Crystal record: SnSi3C4 (Amm2)

SnSi3C4 was modelled from SnSi3Ge4 (Amm2; itself made from SiGe by substitution) by replacing Ge by C.

How was it computed?
The geometry is from PBE (Quantum ESPRESSO, 60 Ry cutoff) under symmetry constraints. Values from the machine-learned potential PET-OMat-S and r2SCAN (VASP) follow a separate relaxation.

Computing times, on virtual CPUs of a shared server
Method | k-points | One run
PBE (Quantum ESPRESSO) | 8×5×5 | 3.4 min on 1 CPU
r2SCAN (VASP) | 8×5×5 | not given
PET-OMat-S | n/a | under 1 s on 1 CPU
One run is the wall time to compute the 8-atom cell from scratch, at fixed geometry with those k-points, plus any analysis of its bands, orbitals and charges, which differs between methods.

The formation energy's elemental references include diamond-cubic C.

Where are the atoms?
The crystal is orthorhombic, Amm2 (No. 38), with a = 3.218 Å, b = 6.456 Å, c = 9.134 Å. Its sites are Si 4e (1/2, 0.246, 0.251), 2a (0, 0, 0.498); C 2b (1/2, 0, 0.146), 4d (0, 0.231, 0.366), 2b (1/2, 0, 0.625); Sn 2a (0, 0, 0.000).

What is known of its stability?
At 0 K, PET-OMat-S finds no imaginary vibration in a supercell of 16 atoms. In PBE it is unstable against its elements.

What does the calculation predict?
Property | Method and value
Band gap (eV) | PBE gives 0.88, r2SCAN gives 1.14
Formation energy (eV/atom) | PBE gives 0.105, PET-OMat-S gives 0.104, r2SCAN gives 0.028
Volume per atom (Å³) | PBE gives 11.86, PET-OMat-S gives 11.88, r2SCAN gives 11.70
Bulk modulus (GPa) | PET-OMat-S gives 178
Harmonic-mean electron mass (m_e) | PBE gives 0.298, r2SCAN gives 0.290
Harmonic-mean hole mass (m_e) | PBE gives 0.46, r2SCAN gives 0.45

In PBE the gap is indirect; the valence edge is mainly C p; the conduction edge is mainly Si p and C s. The tight-binding model GFN1-xTB disagrees on the harmonic-mean hole mass, giving 0.86 m_e.